Relaxed structures: YTi2Co2

In YTi2Co2, every Ti atom was replaced by V, Mn or Zr. Each began in the structure of YTi2Co2, and the atoms and the lattice relaxed within its symmetry.

YMn2Co2 (I4/mmm), held on the lattice of YTi2Co2, spin-polarized, relaxed in PBEsol (VASP):
{"group": "I4/mmm", "cell": {"a": 4.085, "c": 9.752}, "sites": [["Co", "4e", 0, 0, 0.3837], ["Mn", "4d", 0, 0.5, 0.25], ["Y", "2a", 0, 0, 0]]}
